Relaxed structures: Au2Al3Zn

In Au2Al3Zn, every Al atom was replaced by Ga or In. Each began in the structure of Au2Al3Zn, and the atoms and the lattice relaxed within its symmetry.

Au2Al3Zn (Pn-3m), relaxed in r2SCAN (our DFT code):
{"group": "Pn-3m", "origin": 2, "cell": {"a": 6.016}, "sites": [["Al", "6d", 0.25, 0.25, 0.75], ["Au", "4b", 0, 0, 0], ["Zn", "2a", 0.25, 0.25, 0.25]]}

Au2Al3Zn (Pn-3m), relaxed in PBEsol (our DFT code):
{"group": "Pn-3m", "origin": 2, "cell": {"a": 6.003}, "sites": [["Al", "6d", 0.25, 0.25, 0.75], ["Au", "4b", 0, 0, 0], ["Zn", "2a", 0.25, 0.25, 0.25]]}

Au2Al3Zn (Pn-3m), relaxed in optB88-vdW (VASP):
{"group": "Pn-3m", "origin": 2, "cell": {"a": 6.07}, "sites": [["Al", "6d", 0.25, 0.25, 0.75], ["Au", "4b", 0, 0, 0], ["Zn", "2a", 0.25, 0.25, 0.25]]}

Au2Al3Zn (Pn-3m), relaxed in optPBE-vdW (VASP):
{"group": "Pn-3m", "origin": 2, "cell": {"a": 6.094}, "sites": [["Al", "6d", 0.25, 0.25, 0.75], ["Au", "4b", 0, 0, 0], ["Zn", "2a", 0.25, 0.25, 0.25]]}

Au2Al3Zn (Pn-3m), relaxed in rSCAN (VASP):
{"group": "Pn-3m", "origin": 2, "cell": {"a": 6.015}, "sites": [["Al", "6d", 0.25, 0.25, 0.75], ["Au", "4b", 0, 0, 0], ["Zn", "2a", 0.25, 0.25, 0.25]]}

Au2Al3Zn (Pn-3m), relaxed in HSE06 (our DFT code):
{"group": "Pn-3m", "origin": 2, "cell": {"a": 6.035}, "sites": [["Al", "6d", 0.25, 0.25, 0.75], ["Au", "4b", 0, 0, 0], ["Zn", "2a", 0.25, 0.25, 0.25]]}

Au2Al3Zn (Pn-3m), relaxed in HSE12s (our DFT code):
{"group": "Pn-3m", "origin": 2, "cell": {"a": 6.036}, "sites": [["Al", "6d", 0.25, 0.25, 0.75], ["Au", "4b", 0, 0, 0], ["Zn", "2a", 0.25, 0.25, 0.25]]}

Au2ZnGa3 (Pn-3m), relaxed in PBEsol (our DFT code):
{"group": "Pn-3m", "origin": 2, "cell": {"a": 6.04}, "sites": [["Au", "4b", 0, 0, 0], ["Ga", "6d", 0.25, 0.25, 0.75], ["Zn", "2a", 0.25, 0.25, 0.25]]}

Au2ZnGa3 (Pn-3m), relaxed in optB88-vdW (VASP):
{"group": "Pn-3m", "origin": 2, "cell": {"a": 6.188}, "sites": [["Au", "4b", 0, 0, 0], ["Ga", "6d", 0.25, 0.25, 0.75], ["Zn", "2a", 0.25, 0.25, 0.25]]}

Au2ZnGa3 (Pn-3m), relaxed in optPBE-vdW (VASP):
{"group": "Pn-3m", "origin": 2, "cell": {"a": 6.231}, "sites": [["Au", "4b", 0, 0, 0], ["Ga", "6d", 0.25, 0.25, 0.75], ["Zn", "2a", 0.25, 0.25, 0.25]]}

Au2ZnGa3 (Pn-3m), relaxed in rSCAN (VASP):
{"group": "Pn-3m", "origin": 2, "cell": {"a": 6.065}, "sites": [["Au", "4b", 0, 0, 0], ["Ga", "6d", 0.25, 0.25, 0.75], ["Zn", "2a", 0.25, 0.25, 0.25]]}

Au2ZnGa3 (Pn-3m), relaxed in HSE06 (our DFT code):
{"group": "Pn-3m", "origin": 2, "cell": {"a": 6.09}, "sites": [["Au", "4b", 0, 0, 0], ["Ga", "6d", 0.25, 0.25, 0.75], ["Zn", "2a", 0.25, 0.25, 0.25]]}

Au2ZnGa3 (Pn-3m), relaxed in HSE12s (our DFT code):
{"group": "Pn-3m", "origin": 2, "cell": {"a": 6.093}, "sites": [["Au", "4b", 0, 0, 0], ["Ga", "6d", 0.25, 0.25, 0.75], ["Zn", "2a", 0.25, 0.25, 0.25]]}

Au2ZnIn3 (Pn-3m), relaxed in PBEsol (our DFT code):
{"group": "Pn-3m", "origin": 2, "cell": {"a": 6.403}, "sites": [["Au", "4b", 0, 0, 0], ["In", "6d", 0.25, 0.25, 0.75], ["Zn", "2a", 0.25, 0.25, 0.25]]}

Au2ZnIn3 (Pn-3m), relaxed in optB88-vdW (VASP):
{"group": "Pn-3m", "origin": 2, "cell": {"a": 6.556}, "sites": [["Au", "4b", 0, 0, 0], ["In", "6d", 0.25, 0.25, 0.75], ["Zn", "2a", 0.25, 0.25, 0.25]]}

Au2ZnIn3 (Pn-3m), relaxed in optPBE-vdW (VASP):
{"group": "Pn-3m", "origin": 2, "cell": {"a": 6.608}, "sites": [["Au", "4b", 0, 0, 0], ["In", "6d", 0.25, 0.25, 0.75], ["Zn", "2a", 0.25, 0.25, 0.25]]}

Au2ZnIn3 (Pn-3m), relaxed in rSCAN (VASP):
{"group": "Pn-3m", "origin": 2, "cell": {"a": 6.447}, "sites": [["Au", "4b", 0, 0, 0], ["In", "6d", 0.25, 0.25, 0.75], ["Zn", "2a", 0.25, 0.25, 0.25]]}

Au2ZnIn3 (Pn-3m), relaxed in HSE06 (our DFT code):
{"group": "Pn-3m", "origin": 2, "cell": {"a": 6.46}, "sites": [["Au", "4b", 0, 0, 0], ["In", "6d", 0.25, 0.25, 0.75], ["Zn", "2a", 0.25, 0.25, 0.25]]}

Au2ZnIn3 (Pn-3m), relaxed in HSE12s (our DFT code):
{"group": "Pn-3m", "origin": 2, "cell": {"a": 6.461}, "sites": [["Au", "4b", 0, 0, 0], ["In", "6d", 0.25, 0.25, 0.75], ["Zn", "2a", 0.25, 0.25, 0.25]]}

Au2ZnIn3 (Pn-3m), held on the lattice of Au2Al3Zn, relaxed in r2SCAN (our DFT code):
{"group": "Pn-3m", "origin": 2, "cell": {"a": 6.016}, "sites": [["Au", "4b", 0, 0, 0], ["In", "6d", 0.25, 0.25, 0.75], ["Zn", "2a", 0.25, 0.25, 0.25]]}

Au2ZnIn3 (Pn-3m), held on the lattice of Au2Al3Zn, relaxed in PBEsol (our DFT code):
{"group": "Pn-3m", "origin": 2, "cell": {"a": 6.003}, "sites": [["Au", "4b", 0, 0, 0], ["In", "6d", 0.25, 0.25, 0.75], ["Zn", "2a", 0.25, 0.25, 0.25]]}

Au2ZnIn3 (Pn-3m), held on the lattice of Au2Al3Zn, relaxed in optB88-vdW (VASP):
{"group": "Pn-3m", "origin": 2, "cell": {"a": 6.07}, "sites": [["Au", "4b", 0, 0, 0], ["In", "6d", 0.25, 0.25, 0.75], ["Zn", "2a", 0.25, 0.25, 0.25]]}

Au2ZnIn3 (Pn-3m), held on the lattice of Au2Al3Zn, relaxed in optPBE-vdW (VASP):
{"group": "Pn-3m", "origin": 2, "cell": {"a": 6.094}, "sites": [["Au", "4b", 0, 0, 0], ["In", "6d", 0.25, 0.25, 0.75], ["Zn", "2a", 0.25, 0.25, 0.25]]}

Au2ZnIn3 (Pn-3m), held on the lattice of Au2Al3Zn, relaxed in rSCAN (VASP):
{"group": "Pn-3m", "origin": 2, "cell": {"a": 6.015}, "sites": [["Au", "4b", 0, 0, 0], ["In", "6d", 0.25, 0.25, 0.75], ["Zn", "2a", 0.25, 0.25, 0.25]]}

Au2ZnIn3 (Pn-3m), held on the lattice of Au2Al3Zn, relaxed in HSE06 (our DFT code):
{"group": "Pn-3m", "origin": 2, "cell": {"a": 6.035}, "sites": [["Au", "4b", 0, 0, 0], ["In", "6d", 0.25, 0.25, 0.75], ["Zn", "2a", 0.25, 0.25, 0.25]]}

Au2ZnIn3 (Pn-3m), held on the lattice of Au2Al3Zn, relaxed in HSE12s (our DFT code):
{"group": "Pn-3m", "origin": 2, "cell": {"a": 6.036}, "sites": [["Au", "4b", 0, 0, 0], ["In", "6d", 0.25, 0.25, 0.75], ["Zn", "2a", 0.25, 0.25, 0.25]]}
